Computed properties of TaWZrS6 (Cm)

TaWZrS6 was built from TaWMoS6 (Cm; itself made from WS2 by substitution) by replacing Mo by Zr.

How was it computed?
Structure relaxed by r2SCAN+D3(BJ) in the program VASP.

Computing times, on virtual CPUs of a shared Intel Xeon server
Method | k-points | One run
r2SCAN+D3(BJ) (VASP) | 9×9×9 | not given
r2SCAN+D3(BJ) (GPAW) | 9×9×9 | 31 min on 8 CPUs
One run is the wall time to compute the 9-atom cell from scratch, at fixed geometry with those k-points, plus any analysis of its bands, orbitals and charges, which differs between methods.

The formation energy's elemental references include the S8 molecule. The density of states is a broadened average over interpolated bands, and can be 20% or more from the value at the Fermi level itself.

Where are the atoms?
The crystal is monoclinic (Cm). Its primitive cell in fractional coordinates:
a, b, c = 3.332, 6.401, 8.926 Å; α, β, γ = 78.37°, 100.76°, 105.09°
S 0.2319 0.2545 0.2093
S 0.0092 0.7518 0.2665
S 0.8908 0.2568 0.5248
S 0.6638 0.746 0.5816
S 0.5514 0.2581 0.8447
S 0.3249 0.7454 0.9043
Zr 0.003 0.0022 0.0037
Ta 0.3272 0.0004 0.6541
W 0.6727 0.003 0.3424

What does the calculation predict?
Property | r2SCAN+D3(BJ)
Formation energy (eV/atom) | −1.245
Volume per atom (Å³) | 19.80
Density of states at E_F (states/eV per atom) | 0.35

It has no band gap in r2SCAN+D3(BJ), and the states at the Fermi level are mainly Zr d, Ta d and W d.